Relaxed structures: PtTiGeSi

In PtTiGeSi, every Ti atom was replaced by Co or Pd. Each began in the structure of PtTiGeSi, and the atoms and the lattice relaxed within its symmetry.

PtTiGeSi (P4mm), relaxed in rSCAN (GPAW):
{"group": "P4mm", "cell": {"a": 3.421, "c": 5.234}, "sites": [["Ge", "1a", 0, 0, 0.138], ["Pt", "1b", 0.5, 0.5, 0.3529], ["Si", "1b", 0.5, 0.5, 0.8582], ["Ti", "1a", 0, 0, 0.6509]]}

PtTiGeSi (P4mm), relaxed in HSE06 (our DFT code):
{"group": "P4mm", "cell": {"a": 3.407, "c": 5.228}, "sites": [["Ge", "1a", 0, 0, 0.136], ["Pt", "1b", 0.5, 0.5, 0.3561], ["Si", "1b", 0.5, 0.5, 0.8597], ["Ti", "1a", 0, 0, 0.6482]]}

PtCoGeSi (P4mm), relaxed in r2SCAN (our DFT code):
{"group": "P4mm", "cell": {"a": 3.314, "c": 4.947}, "sites": [["Co", "1a", 0, 0, 0.6814], ["Ge", "1a", 0, 0, 0.1485], ["Pt", "1b", 0.5, 0.5, 0.3415], ["Si", "1b", 0.5, 0.5, 0.8286]]}

PtCoGeSi (P4mm), relaxed in LDA (VASP):
{"group": "P4mm", "cell": {"a": 3.27, "c": 4.944}, "sites": [["Co", "1a", 0, 0, 0.6814], ["Ge", "1a", 0, 0, 0.1475], ["Pt", "1b", 0.5, 0.5, 0.3434], ["Si", "1b", 0.5, 0.5, 0.8277]]}

PtCoGeSi (P4mm), relaxed in rSCAN (GPAW):
{"group": "P4mm", "cell": {"a": 3.306, "c": 4.971}, "sites": [["Co", "1a", 0, 0, 0.6826], ["Ge", "1a", 0, 0, 0.1479], ["Pt", "1b", 0.5, 0.5, 0.3412], ["Si", "1b", 0.5, 0.5, 0.8283]]}

PtCoGeSi (P4mm), relaxed in HSE06 (our DFT code) (doubtful: a missing or small moment may come from starting with too little spin, or none):
{"group": "P4mm", "cell": {"a": 3.273, "c": 4.988}, "sites": [["Co", "1a", 0, 0, 0.6845], ["Ge", "1a", 0, 0, 0.1442], ["Pt", "1b", 0.5, 0.5, 0.3439], ["Si", "1b", 0.5, 0.5, 0.8273]]}

PtPdGeSi (P4mm), relaxed in r2SCAN (our DFT code):
{"group": "P4mm", "cell": {"a": 3.49, "c": 4.982}, "sites": [["Ge", "1a", 0, 0, 0.1644], ["Pd", "1a", 0, 0, 0.6704], ["Pt", "1b", 0.5, 0.5, 0.334], ["Si", "1b", 0.5, 0.5, 0.8312]]}

PtPdGeSi (P4mm), relaxed in LDA (VASP):
{"group": "P4mm", "cell": {"a": 3.442, "c": 4.96}, "sites": [["Ge", "1a", 0, 0, 0.1632], ["Pd", "1a", 0, 0, 0.6682], ["Pt", "1b", 0.5, 0.5, 0.3369], ["Si", "1b", 0.5, 0.5, 0.8318]]}

PtPdGeSi (P4mm), relaxed in rSCAN (GPAW):
{"group": "P4mm", "cell": {"a": 3.485, "c": 4.995}, "sites": [["Ge", "1a", 0, 0, 0.164], ["Pd", "1a", 0, 0, 0.6704], ["Pt", "1b", 0.5, 0.5, 0.3338], ["Si", "1b", 0.5, 0.5, 0.8317]]}

PtPdGeSi (P4mm), relaxed in HSE06 (our DFT code):
{"group": "P4mm", "cell": {"a": 3.463, "c": 4.993}, "sites": [["Ge", "1a", 0, 0, 0.162], ["Pd", "1a", 0, 0, 0.6682], ["Pt", "1b", 0.5, 0.5, 0.3365], ["Si", "1b", 0.5, 0.5, 0.8333]]}

PtCoGeSi (P4mm), held on the lattice of PtTiGeSi, spin-polarized, relaxed in r2SCAN (our DFT code):
{"group": "P4mm", "cell": {"a": 3.423, "c": 5.225}, "sites": [["Co", "1a", 0, 0, 0.6879], ["Ge", "1a", 0, 0, 0.1564], ["Pt", "1b", 0.5, 0.5, 0.3342], ["Si", "1b", 0.5, 0.5, 0.8216]]}

PtCoGeSi (P4mm), held on the lattice of PtTiGeSi, spin-polarized, relaxed in PBEsol (our DFT code):
{"group": "P4mm", "cell": {"a": 3.383, "c": 5.247}, "sites": [["Co", "1a", 0, 0, 0.6937], ["Ge", "1a", 0, 0, 0.1501], ["Pt", "1b", 0.5, 0.5, 0.3381], ["Si", "1b", 0.5, 0.5, 0.818]]}

PtCoGeSi (P4mm), held on the lattice of PtTiGeSi, spin-polarized, relaxed in LDA (VASP):
{"group": "P4mm", "cell": {"a": 3.366, "c": 5.211}, "sites": [["Co", "1a", 0, 0, 0.6944], ["Ge", "1a", 0, 0, 0.1509], ["Pt", "1b", 0.5, 0.5, 0.3378], ["Si", "1b", 0.5, 0.5, 0.8169]]}

PtCoGeSi (P4mm), held on the lattice of PtTiGeSi, spin-polarized, relaxed in rSCAN (GPAW):
{"group": "P4mm", "cell": {"a": 3.421, "c": 5.234}, "sites": [["Co", "1a", 0, 0, 0.6889], ["Ge", "1a", 0, 0, 0.1555], ["Pt", "1b", 0.5, 0.5, 0.3338], ["Si", "1b", 0.5, 0.5, 0.8218]]}

PtCoGeSi (P4mm), held on the lattice of PtTiGeSi, spin-polarized, relaxed in HSE06 (our DFT code):
{"group": "P4mm", "cell": {"a": 3.407, "c": 5.227}, "sites": [["Co", "1a", 0, 0, 0.6855], ["Ge", "1a", 0, 0, 0.1574], ["Pt", "1b", 0.5, 0.5, 0.3305], ["Si", "1b", 0.5, 0.5, 0.8266]]}
